PbZn4Se5 (Imm2)

This crystal was built from PbCd4Se5 (Imm2; itself made from PbCd4Te5 by substitution) by replacing Cd by Zn.

LDA: plane-wave DFT (VASP), gave the structure
HSE06@PBE: hybrid DFT (GPAW), at the LDA geometry
MACE-MPA-0: machine-learned potential, relaxed for itself

Computing times, on virtual CPUs of a shared server
Method | k-points | One run
LDA (VASP) | 6×6×6 | not given
HSE06@PBE (GPAW) | 3×3×3 | 23 min on 4 CPUs
MACE-MPA-0 | n/a | under 1 s on 1 CPU
One run is the wall time to compute the 10-atom cell from scratch, at fixed geometry with those k-points, plus any analysis of its bands, orbitals and charges, which differs between methods.

In a related crystal, the harmonic-mean electron mass still moved on a denser k-mesh. Spin-orbit coupling is left out of the properties listed below, though the crystal holds Pb.

data_PbZn4Se5
_symmetry_space_group_name_H-M 'Imm2'
_symmetry_Int_Tables_number 44
_cell_length_a 3.996
_cell_length_b 21.227
_cell_length_c 5.682
_cell_angle_alpha 90
_cell_angle_beta 90
_cell_angle_gamma 90
loop_
_atom_site_label
_atom_site_fract_x
_atom_site_fract_y
_atom_site_fract_z
Se1 0 0.1197 0.7325
Se2 0 0.3003 0.7325
Se3 0.5 0 0.3466
Zn1 0 0.3897 0.0001
Zn2 0 0.2095 0.9908
Pb1 0 0 0.9915

Zn has 4 Se at 2.40 to 2.50 Å; Pb has 4 Se at 2.84 to 2.94 Å.

Property | Method and value
Band gap (eV) | LDA gives 0.98, HSE06@PBE gives 1.60
Formation energy (eV/atom) | LDA gives −0.538, MACE-MPA-0 gives −0.619
Volume per atom (Å³) | LDA gives 24.10, MACE-MPA-0 gives 26.41
Bulk modulus (GPa) | MACE-MPA-0 gives 46
Harmonic-mean electron mass (m_e) | LDA gives 0.646

In LDA the gap is indirect; the valence edge is mainly Se p; the conduction edge is mainly Pb p and Se p.

At 0 K, MACE-MPA-0 finds a vibration that is very soft or unstable.